Relaxed structures: Ba2RuO4

Films of Ba2RuO4 with (001) faces were cut to different thicknesses. Each has the bulk's composition, and bare surfaces. Indices refer to the conventional cell of the ordered crystal (I4/mmm). The in-plane lattice was held at the bulk's, and all atoms relaxed.

Ba2RuO4 (I4/mmm), spin-polarized, relaxed in PBE (Quantum ESPRESSO):
{"group": "I4/mmm", "cell": {"a": 4.015, "c": 13.556}, "sites": [["Ba", "4e", 0, 0, 0.3547], ["O", "4c", 0, 0.5, 0], ["O", "4e", 0, 0, 0.1535], ["Ru", "2a", 0, 0, 0]]}

The (001) surface of Ba2RuO4 (I4/mmm), 6.8 Å film, spin-polarized, relaxed in PBE (Quantum ESPRESSO):
7
Lattice="4.0156 0 0 0 4.0156 0 0 0 17.1669" pbc="T T F"
O 2.008 2.008 6.527
Ba 0 0 6.626
O 2.008 0 8.583
O 0 2.008 8.583
Ru 2.008 2.008 8.583
Ba 0 0 10.541
O 2.008 2.008 10.64

The (001) surface of Ba2RuO4 (I4/mmm), 13.6 Å film, spin-polarized, relaxed in PBE (Quantum ESPRESSO):
14
Lattice="4.0156 0 0 0 4.0156 0 0 0 23.9635" pbc="T T F"
O 2.008 2.008 6.532
Ba 0 0 6.632
O 2.008 0 8.571
O 0 2.008 8.571
Ru 2.008 2.008 8.582
Ba 0 0 10.563
O 2.008 2.008 10.674
O 0 0 13.289
Ba 2.008 2.008 13.4
Ru 0 0 15.382
O 2.008 0 15.392
O 0 2.008 15.392
Ba 2.008 2.008 17.332
O 0 0 17.432

The (001) surface of Ba2RuO4 (I4/mmm), 20.4 Å film, spin-polarized, relaxed in PBE (Quantum ESPRESSO):
21
Lattice="4.0156 0 0 0 4.0156 0 0 0 30.76" pbc="T T F"
O 2.008 2.008 6.539
Ba 0 0 6.639
O 2.008 0 8.578
O 0 2.008 8.578
Ru 2.008 2.008 8.588
Ba 0 0 10.573
O 2.008 2.008 10.678
O 0 0 13.296
Ba 2.008 2.008 13.411
Ru 0 0 15.38
O 2.008 0 15.38
O 0 2.008 15.38
Ba 2.008 2.008 17.349
O 0 0 17.464
O 2.008 2.008 20.082
Ba 0 0 20.187
O 2.008 0 22.182
O 0 2.008 22.182
Ru 2.008 2.008 22.172
Ba 0 0 24.121
O 2.008 2.008 24.221
